Relaxed structures: InAl3O6

In InAl3O6, one In atom in 4 was replaced by Zn, Er or Pb. All runs used one cell of 40 atoms, in which the atoms and the lattice relaxed.

Zn substituting for In in InAl3O6 (R3), 1 in 4, spin-polarized, relaxed in PBEsol (VASP):
{"group": "R3", "cell": {"a": 9.884, "c": 13.292}, "sites": [["Al", "3a", 0, 0, 0.3429], ["Al", "3a", 0, 0, 0.6479], ["Al", "3a", 0, 0, 0.8547], ["Al", "9b", 0.0023, 0.5016, 0.6494], ["Al", "9b", 0.0064, 0.5032, 0.8541], ["Al", "9b", 0.1679, 0.3366, 0.6814], ["In", "9b", 0.0013, 0.5006, 0.1333], ["O", "9b", 0.0034, 0.826, 0.5892], ["O", "9b", 0.0036, 0.8431, 0.2564], ["O", "9b", 0.0045, 0.3429, 0.2568], ["O", "9b", 0.0116, 0.702, 0.0825], ["O", "9b", 0.0121, 0.1952, 0.084], ["O", "9b", 0.0243, 0.1555, 0.7491], ["O", "9b", 0.172, 0.161, 0.922], ["O", "9b", 0.1801, 0.037, 0.4154], ["Zn", "3a", 0, 0, 0.1339]]}
